SrAu2Zn2 (I4/mmm)

SrAu2Zn2 was derived from SrAu2Al2 (I4/mmm) by replacing Al by Zn.

r2SCAN: meta-GGA DFT (our DFT code), gave the structure
PBEsol: plane-wave DFT (our DFT code), relaxed for itself

Computing times, on virtual CPUs of a shared AMD EPYC server
Method | k-points | One run
r2SCAN (our DFT code) | 9×9×9 | 36 s on 1 CPU
PBEsol (our DFT code) | 9×9×9 | 32 s on 1 CPU
TPSS (VASP) | 9×9×9 | not given
HSE06 (our DFT code) | 7×7×7 | 63 s on 4 CPUs
One run is the wall time to compute the 5-atom cell from scratch, at fixed geometry with those k-points, plus any analysis of its bands, orbitals and charges, which differs between methods.

The plasma energy is the unscreened one, from the bands' slopes on the Fermi surface, which was sampled on a fine grid of its own, and not on the k-mesh. It is not the plasmon's energy, which is shifted by transitions between bands. Among metals that have been measured, Drude fits to optical data mostly come within 10% of such values for simple and noble metals. They are up to about 40% lower for transition metals and their compounds, and lower still for strongly correlated ones. The mean over directions is a root mean square. Spin-orbit coupling can matter with Au: in tests on metals with 5d elements, it lowered the plasma energy by 5% typically and 17% at most. The resistivity is only the part that phonons cause in a perfect, ordered crystal, by the Boltzmann equation with harmonic phonons and no thermal expansion. In tests, half of 74 compounds measured 1.1 to 2 times r2SCAN's value, or 1.2 to 2.1 times PBEsol's, in part from their defects. A quarter measured more, carbides often several times as much, and a few about a third less than was computed. Spin-orbit coupling is left out, and can matter with Au: in tests with Ta, W, Re, Ir and Pt, leaving it out put the resistivity 4 to 36% low. The mean over directions is the inverse of the mean conductivity, and is near a polycrystal's value.

Property | Method and value
Formation energy (eV/atom) | r2SCAN gives −0.555, PBEsol gives −0.490
Volume per atom (Å³) | r2SCAN gives 21.30, PBEsol gives 20.74
Resistivity from phonons at 300 K (mean over directions), in μΩ cm | r2SCAN gives 14.5, PBEsol gives 13.9
Drude plasma energy (mean over directions), in eV | r2SCAN gives 5.94, PBEsol gives 5.86

It has no band gap in r2SCAN. It has none in HSE06 either.

At 0 K, r2SCAN finds no imaginary vibration in a supercell of 135 atoms.

The crystal is tetragonal (I4/mmm). Its primitive cell in POSCAR format:
SrAu2Zn2
1.0
0 -4.2453 0
-4.2453 0 0
2.1227 -2.1227 -5.9082
Zn Sr Au
2 1 2
Direct
0.75 0.75 0.5
0.25 0.25 0.5
0 0 0
0.3803 0.6197 0.2393
0.6197 0.3803 0.7607